Relaxed structures: V3Sn

In V3Sn, one V atom in 24 was replaced by Re or Ir. All runs used one cell of 32 atoms, in which the atoms and the lattice relaxed.

Re substituting for V in V3Sn (Pm-3n), 1 in 24, relaxed in r2SCAN:
{"group": "I-4m2", "cell": {"a": 9.848, "c": 9.908}, "sites": [["Re", "2d", 0, 0.5, 0.75], ["Sn", "8i", 0, 0.2478, 0.8779], ["Sn", "8i", 0, 0.2497, 0.3759], ["V", "2a", 0, 0, 0], ["V", "2b", 0, 0, 0.5], ["V", "2c", 0, 0.5, 0.25], ["V", "4e", 0, 0, 0.2507], ["V", "4f", 0, 0.5, 0.0007], ["V", "16j", 0.1235, 0.2511, 0.6268], ["V", "16j", 0.1252, 0.2505, 0.1263]]}

Re substituting for V in V3Sn (Pm-3n), 1 in 24, relaxed in PBEsol:
{"group": "I-4m2", "cell": {"a": 9.774, "c": 9.858}, "sites": [["Re", "2d", 0, 0.5, 0.75], ["Sn", "8i", 0, 0.2476, 0.8782], ["Sn", "8i", 0, 0.2496, 0.3762], ["V", "2a", 0, 0, 0], ["V", "2b", 0, 0, 0.5], ["V", "2c", 0, 0.5, 0.25], ["V", "4e", 0, 0, 0.2506], ["V", "4f", 0, 0.5, 0.0011], ["V", "16j", 0.1231, 0.2512, 0.6271], ["V", "16j", 0.1248, 0.2505, 0.1266]]}

Re substituting for V in V3Sn (Pm-3n), 1 in 24, relaxed in HSE06:
{"group": "I-4m2", "cell": {"a": 9.797, "c": 9.857}, "sites": [["Re", "2d", 0, 0.5, 0.75], ["Sn", "8i", 0, 0.2481, 0.8781], ["Sn", "8i", 0, 0.2496, 0.3758], ["V", "2a", 0, 0, 0], ["V", "2b", 0, 0, 0.5], ["V", "2c", 0, 0.5, 0.25], ["V", "4e", 0, 0, 0.2505], ["V", "4f", 0, 0.5, 0.0015], ["V", "16j", 0.1234, 0.2509, 0.6266], ["V", "16j", 0.1254, 0.2505, 0.1265]]}

Ir substituting for V in V3Sn (Pm-3n), 1 in 24, relaxed in r2SCAN:
{"group": "I-4m2", "cell": {"a": 9.847, "c": 9.892}, "sites": [["Ir", "2d", 0, 0.5, 0.75], ["Sn", "8i", 0, 0.2486, 0.8768], ["Sn", "8i", 0, 0.2494, 0.3744], ["V", "2a", 0, 0, 0], ["V", "2b", 0, 0, 0.5], ["V", "2c", 0, 0.5, 0.25], ["V", "4e", 0, 0, 0.2495], ["V", "4f", 0, 0.5, 0.0055], ["V", "16j", 0.1244, 0.2501, 0.6245], ["V", "16j", 0.1263, 0.2504, 0.1244]]}

Ir substituting for V in V3Sn (Pm-3n), 1 in 24, relaxed in PBEsol:
{"group": "I-4m2", "cell": {"a": 9.778, "c": 9.825}, "sites": [["Ir", "2d", 0, 0.5, 0.75], ["Sn", "8i", 0, 0.2484, 0.8773], ["Sn", "8i", 0, 0.249, 0.3746], ["V", "2a", 0, 0, 0], ["V", "2b", 0, 0, 0.5], ["V", "2c", 0, 0.5, 0.25], ["V", "4e", 0, 0, 0.249], ["V", "4f", 0, 0.5, 0.0066], ["V", "16j", 0.1243, 0.2505, 0.6249], ["V", "16j", 0.1266, 0.2503, 0.1248]]}

Ir substituting for V in V3Sn (Pm-3n), 1 in 24, relaxed in HSE06:
{"group": "I-4m2", "cell": {"a": 9.797, "c": 9.842}, "sites": [["Ir", "2d", 0, 0.5, 0.75], ["Sn", "8i", 0, 0.2484, 0.876], ["Sn", "8i", 0, 0.25, 0.3745], ["V", "2a", 0, 0, 0], ["V", "2b", 0, 0, 0.5], ["V", "2c", 0, 0.5, 0.25], ["V", "4e", 0, 0, 0.2516], ["V", "4f", 0, 0.5, 0.0049], ["V", "16j", 0.1249, 0.25, 0.624], ["V", "16j", 0.1254, 0.2507, 0.124]]}
